Relaxed structures: Ni2B

In Ni2B, one B atom in 8 was replaced by S, Cl or Te. All runs used one cell of 24 atoms, in which the atoms and the lattice relaxed.

Ni2B (I4/mcm), relaxed in HSE03:
{"group": "I4/mcm", "cell": {"a": 4.907, "c": 4.245}, "sites": [["B", "4a", 0, 0, 0.25], ["Ni", "8h", 0.1705, 0.3295, 0.5]]}

S substituting for B in Ni2B (I4/mcm), 1 in 8, relaxed in r2SCAN:
{"group": "I422", "cell": {"a": 7.026, "c": 8.612}, "sites": [["B", "2a", 0, 0, 0], ["B", "4c", 0, 0.5, 0], ["B", "4d", 0, 0.5, 0.25], ["B", "4e", 0, 0, 0.221], ["Ni", "16k", 0.0777, 0.2575, 0.3692], ["Ni", "16k", 0.0835, 0.2521, 0.8779], ["S", "2b", 0, 0, 0.5]]}

S substituting for B in Ni2B (I4/mcm), 1 in 8, relaxed in PBEsol:
{"group": "I422", "cell": {"a": 7.014, "c": 8.582}, "sites": [["B", "2a", 0, 0, 0], ["B", "4c", 0, 0.5, 0], ["B", "4d", 0, 0.5, 0.25], ["B", "4e", 0, 0, 0.2232], ["Ni", "16k", 0.0782, 0.2571, 0.3696], ["Ni", "16k", 0.0835, 0.252, 0.8777], ["S", "2b", 0, 0, 0.5]]}

S substituting for B in Ni2B (I4/mcm), 1 in 8, relaxed in HSE06:
{"group": "I422", "cell": {"a": 6.989, "c": 8.67}, "sites": [["B", "2a", 0, 0, 0], ["B", "4c", 0, 0.5, 0], ["B", "4d", 0, 0.5, 0.25], ["B", "4e", 0, 0, 0.2178], ["Ni", "16k", 0.0755, 0.2567, 0.3692], ["Ni", "16k", 0.0826, 0.2527, 0.8784], ["S", "2b", 0, 0, 0.5]]}

S substituting for B in Ni2B (I4/mcm), 1 in 8, relaxed in HSE03:
{"group": "I422", "cell": {"a": 6.996, "c": 8.673}, "sites": [["B", "2a", 0, 0, 0], ["B", "4c", 0, 0.5, 0], ["B", "4d", 0, 0.5, 0.25], ["B", "4e", 0, 0, 0.2178], ["Ni", "16k", 0.0755, 0.2568, 0.3692], ["Ni", "16k", 0.0826, 0.2526, 0.8783], ["S", "2b", 0, 0, 0.5]]}

Cl substituting for B in Ni2B (I4/mcm), 1 in 8, relaxed in r2SCAN:
{"group": "I422", "cell": {"a": 7.054, "c": 8.712}, "sites": [["B", "2a", 0, 0, 0], ["B", "4c", 0, 0.5, 0], ["B", "4d", 0, 0.5, 0.25], ["B", "4e", 0, 0, 0.2104], ["Cl", "2b", 0, 0, 0.5], ["Ni", "16k", 0.0763, 0.2645, 0.3661], ["Ni", "16k", 0.0855, 0.252, 0.8792]]}

Cl substituting for B in Ni2B (I4/mcm), 1 in 8, relaxed in PBEsol:
{"group": "I422", "cell": {"a": 7.037, "c": 8.665}, "sites": [["B", "2a", 0, 0, 0], ["B", "4c", 0, 0.5, 0], ["B", "4d", 0, 0.5, 0.25], ["B", "4e", 0, 0, 0.2138], ["Cl", "2b", 0, 0, 0.5], ["Ni", "16k", 0.0766, 0.2632, 0.3665], ["Ni", "16k", 0.0857, 0.252, 0.879]]}

Cl substituting for B in Ni2B (I4/mcm), 1 in 8, relaxed in HSE06:
{"group": "I422", "cell": {"a": 7.012, "c": 8.779}, "sites": [["B", "2a", 0, 0, 0], ["B", "4c", 0, 0.5, 0], ["B", "4d", 0, 0.5, 0.25], ["B", "4e", 0, 0, 0.2078], ["Cl", "2b", 0, 0, 0.5], ["Ni", "16k", 0.0734, 0.2632, 0.3665], ["Ni", "16k", 0.0837, 0.2524, 0.8796]]}

Cl substituting for B in Ni2B (I4/mcm), 1 in 8, relaxed in HSE03:
{"group": "I422", "cell": {"a": 7.021, "c": 8.78}, "sites": [["B", "2a", 0, 0, 0], ["B", "4c", 0, 0.5, 0], ["B", "4d", 0, 0.5, 0.25], ["B", "4e", 0, 0, 0.2077], ["Cl", "2b", 0, 0, 0.5], ["Ni", "16k", 0.0735, 0.2635, 0.3665], ["Ni", "16k", 0.0838, 0.2523, 0.8796]]}

Te substituting for B in Ni2B (I4/mcm), 1 in 8, relaxed in r2SCAN:
24
Lattice="-5.1901 -0.0128 -4.4505 5.0324 -0.0166 -4.2634 0.0806 -5.0748 4.3394" pbc="T T T"
B -0.009 -0.019 -5.141
Ni -1.155 -3.22 -4.491
Ni 3.196 -1.029 -4.423
Ni -1.763 -0.826 -4.412
Ni 0.766 -1.738 -4.281
Te -0.055 -5.053 -3.418
B -0.072 -0.012 -3.302
B -2.635 -2.558 -3.235
B 2.489 -2.508 -3.154
Ni -0.921 -1.747 -2.293
Ni -1.88 -4.138 -2.156
Ni -4.328 -3.442 -2.203
Ni 4.102 -1.815 -2.104
Ni -3.404 -0.942 -2.138
Ni 1.616 -0.856 -2.138
Ni 0.916 -3.334 -2.014
B -0.17 -0.067 -1.489
B -2.6 -2.525 -1.229
B 2.52 -2.524 -1.141
Ni -3.154 -4.008 -0.052
Ni -0.799 -3.4 -0.038
Ni 1.063 -1.899 0.041
Ni 1.726 -4.272 0.093
Ni -1.697 -4.229 2.093

Te substituting for B in Ni2B (I4/mcm), 1 in 8, relaxed in PBEsol:
24
Lattice="-5.1765 -0.0179 -4.4263 5.0245 -0.0197 -4.2465 0.0769 -5.0588 4.3141" pbc="T T T"
Ni -1.134 -3.224 -4.476
Ni 3.201 -1.014 -4.411
Ni -1.762 -0.833 -4.395
Ni 0.77 -1.74 -4.265
Te -0.059 -5.043 -3.38
B -0.07 -0.016 -3.278
B -2.63 -2.551 -3.241
B 2.488 -2.511 -3.161
Ni -0.916 -1.752 -2.284
Ni -4.319 -3.432 -2.193
Ni -1.886 -4.127 -2.15
Ni 4.091 -1.823 -2.103
Ni -3.385 -0.945 -2.134
Ni 1.623 -0.855 -2.135
Ni 0.918 -3.32 -2.01
B -0.158 -0.074 -1.46
B -2.591 -2.522 -1.208
B 2.515 -2.519 -1.122
B 0.072 -5.079 -0.805
Ni -3.161 -4.018 -0.058
Ni -0.807 -3.387 -0.043
Ni 1.036 -1.878 0.026
Ni 1.726 -4.255 0.088
Ni -1.696 -4.221 2.082

Te substituting for B in Ni2B (I4/mcm), 1 in 8, relaxed in HSE06:
24
Lattice="-5.1613 -0.0142 -4.4854 5.0013 -0.0174 -4.2932 0.0815 -5.0492 4.3703" pbc="T T T"
Ni 1.586 -0.971 -6.444
Ni -1.166 -3.206 -4.524
Ni 3.191 -1.044 -4.463
Ni -1.738 -0.82 -4.445
Ni 0.768 -1.726 -4.296
Te -0.058 -5.029 -3.457
B -2.627 -2.552 -3.251
B 2.471 -2.494 -3.175
Ni -0.925 -1.738 -2.32
Ni -1.857 -4.105 -2.174
Ni -4.305 -3.427 -2.214
Ni 1.605 -0.86 -2.15
Ni 4.055 -1.793 -2.126
Ni 0.916 -3.34 -2.03
B -0.173 -0.072 -1.523
B -2.59 -2.51 -1.251
B 2.502 -2.521 -1.164
B 0.078 -5.064 -0.783
Ni -3.137 -3.972 -0.057
Ni -0.789 -3.383 -0.032
Ni 1.087 -1.881 0.04
Ni 1.718 -4.25 0.106
B 0.009 -5.053 1.038
Ni -1.689 -4.209 2.108

Te substituting for B in Ni2B (I4/mcm), 1 in 8, relaxed in HSE03:
24
Lattice="-5.1668 -0.0134 -4.4904 5.006 -0.0169 -4.2971 0.0821 -5.0564 4.3755" pbc="T T T"
Ni 1.581 -0.967 -6.449
Ni -1.18 -3.202 -4.524
Ni 3.186 -1.055 -4.464
Ni -1.742 -0.815 -4.447
Ni 0.764 -1.727 -4.301
Te -0.055 -5.034 -3.481
B -2.632 -2.559 -3.24
B 2.475 -2.494 -3.165
Ni -0.926 -1.739 -2.321
Ni -1.847 -4.116 -2.172
Ni -4.309 -3.434 -2.214
Ni 1.604 -0.861 -2.151
Ni 4.067 -1.785 -2.123
Ni 0.912 -3.351 -2.031
B -0.175 -0.074 -1.532
B -2.595 -2.513 -1.264
B 2.505 -2.523 -1.178
B 0.074 -5.071 -0.789
Ni -3.132 -3.965 -0.054
Ni -0.784 -3.388 -0.027
Ni 1.1 -1.891 0.044
Ni 1.717 -4.261 0.107
B 0.008 -5.06 1.035
Ni -1.689 -4.214 2.113
